Relaxed structures from a DFT study of GaN (P63mc) with Sn on 2.08% of the Ga sites (9.2×10²⁰ cm⁻³); periodic array of neutral dopants, at the undoped r2SCAN lattice

They can include metastable forms, forms that only their symmetry keeps from distorting, and reference structures, such as a clean host or a free molecule. Many lattices were held, and may come from another functional.

A doped cell (47 Ga, 48 N and 1 Sn atoms), relaxed in r2SCAN on the undoped crystal's lattice:
96
Lattice="0 0 10.3689 0 11.0292 0 -9.5516 5.5146 0" pbc="T T T"
Ga 0 1.838 0.005
Ga -4.777 4.596 -0.001
Ga -1.604 4.604 -0.001
Ga -6.354 7.359 -0.001
Ga 0 7.351 -0.001
Ga -7.948 10.119 -0.001
Ga -4.774 10.111 -0.001
Ga -1.594 10.095 -0.001
Ga -3.197 12.873 -0.001
Ga -7.958 15.61 -0.001
N -1.604 4.604 1.948
N -6.355 7.359 1.948
N -3.184 7.353 1.948
N -7.948 10.119 1.948
N -1.593 10.096 1.948
N -6.368 12.867 1.948
N -3.197 12.873 1.948
N -7.958 15.611 1.948
N 0 1.838 1.976
N -4.776 4.596 1.951
N 0 7.352 1.951
N -4.775 10.11 1.951
Ga 0 3.706 2.542
Ga -7.934 6.419 2.542
Ga -1.617 11.934 2.542
Ga -3.187 3.678 2.59
Ga -4.768 6.431 2.588
Ga -1.594 6.441 2.588
Ga -6.364 9.193 2.59
Ga -3.19 9.186 2.588
Ga 0 9.187 2.59
Ga -4.783 11.946 2.588
Ga -7.958 11.956 2.588
Ga -6.362 14.7 2.588
N -3.18 3.674 4.546
N 0 3.78 4.507
N -7.87 6.382 4.507
N -4.759 6.426 4.54
N -1.594 6.452 4.54
N -6.372 9.189 4.546
N -3.199 9.18 4.54
N 0 9.196 4.546
N -4.793 11.941 4.54
N -1.682 11.897 4.507
N -7.958 11.967 4.54
N -6.353 14.695 4.54
Sn 0 1.838 5.181
Ga -4.774 4.595 5.184
Ga -1.62 4.636 5.191
Ga -6.319 7.356 5.191
Ga -3.184 7.353 5.186
Ga 0 7.354 5.184
Ga -4.777 10.109 5.184
Ga -1.613 10.066 5.191
Ga -7.932 10.151 5.191
Ga -6.368 12.867 5.186
Ga -3.233 12.871 5.191
Ga -7.938 15.58 5.191
N -7.957 4.595 7.14
N -4.774 4.594 7.135
N -1.59 4.598 7.14
N -6.366 7.35 7.14
N -3.184 7.353 7.136
N 0 7.355 7.135
N -7.961 10.113 7.14
N -4.778 10.109 7.135
N -1.595 10.11 7.14
N -6.368 12.867 7.136
N -3.185 12.865 7.14
N 0 1.838 7.248
Ga -6.36 3.672 7.779
Ga -3.185 3.677 7.778
Ga 0 3.713 7.819
Ga -7.928 6.415 7.819
Ga -4.768 6.429 7.779
Ga -1.592 6.443 7.779
Ga -6.367 9.192 7.778
Ga -3.191 9.186 7.779
Ga 0 9.19 7.778
Ga -4.784 11.944 7.779
Ga -1.624 11.93 7.819
Ga -7.959 11.957 7.779
N -6.365 3.675 9.728
N -3.186 3.678 9.727
N -4.773 6.432 9.728
N -1.592 6.437 9.728
N -6.366 9.192 9.727
N -3.187 9.189 9.728
N 0 9.189 9.727
N -4.779 11.947 9.728
N -7.96 11.952 9.728
N 0 3.684 9.757
N -7.953 6.43 9.757
N -1.599 11.944 9.757
Ga -3.184 7.353 10.366
Ga -6.368 12.867 10.366
